Computed properties of InAsS3 (C2/m)

This crystal was modelled from InSbS3 (C2/m) by replacing Sb by As.

r2SCAN+D3(BJ): meta-GGA DFT (our DFT code), gave the structure
HSE06+D3(BJ): hybrid DFT (our DFT code), relaxed for itself
rVV10: plane-wave DFT (our DFT code), relaxed for itself
PET-OMAD-S+D3(BJ): machine-learned potential, relaxed for itself

Computing times, on virtual CPUs of a shared AMD EPYC server
Method | k-points | One run
r2SCAN+D3(BJ) (our DFT code) | 6×4×6 | 68 s on 1 CPU
rVV10 (our DFT code) | 6×4×6 | 50 s on 1 CPU
r2SCAN+D4 (VASP) | 6×4×6 | not given
TASK (GPAW) | 6×4×6 | not given
sX-LDA (VASP) | 3×2×3 | not given
HSE06+D3(BJ) (our DFT code) | 4×3×4 | 46 s on 2 CPUs
PET-OMAD-S+D3(BJ) | n/a | under 1 s on 1 CPU
One run is the wall time to compute the 10-atom cell from scratch, at fixed geometry with those k-points, plus any analysis of its bands, orbitals and charges, which differs between methods. Semilocal runs correct the energies, forces and stresses of HSE06+D3(BJ) (our DFT code) for a coarse k-mesh, and a single run's time leaves them out.

A machine-learned potential finds that this structure, once disturbed, distorts and gains at least 99 meV per atom. The formation energy's elemental references include the S8 molecule. HSE06+D3(BJ) (our DFT code): In tests on layered crystals, this functional made a layer's own lattice about 1% too small, and put the layers about 3% too close. The HSE06+D3(BJ) k-mesh is coarse, which can put its gap about 0.05 eV off.

Monoclinic, C2/m (No. 12), with a = 18.906 Å, b = 3.808 Å, c = 6.275 Å, β = 93.3°
S 4i (0.0191, 0, 0.747), 4i (0.1706, 0, 0.434), 4i (0.3306, 0, 0.104)
In 4i (0.1025, 0, 0.076)
As 4i (0.4004, 0, 0.418)

In has 5 S at 2.52 to 2.61 Å; As has 5 S at 2.31 to 2.68 Å.

Property | r2SCAN+D3(BJ) | HSE06+D3(BJ) | rVV10 | PET-OMAD-S+D3(BJ)
Band gap (eV) | 1.17 | 1.65 | 0.95 | n/a
Formation energy (eV/atom) | −0.414 | −0.404 | −0.366 | −0.387
Volume per atom (Å³) | 22.55 | 21.45 | 23.55 | 20.73
Harmonic-mean electron mass (m_e) | 0.592 | 0.643 | n/a | n/a
Highest TO phonon at Γ (cm⁻¹) | 353 | 369 | 327 | 338

In r2SCAN+D3(BJ) the gap is indirect; the valence edge is mainly S p; the conduction edge is mainly As p and S p.

At 0 K, r2SCAN+D3(BJ) finds it unstable, with imaginary vibration at the zone centre (down to 128i cm⁻¹).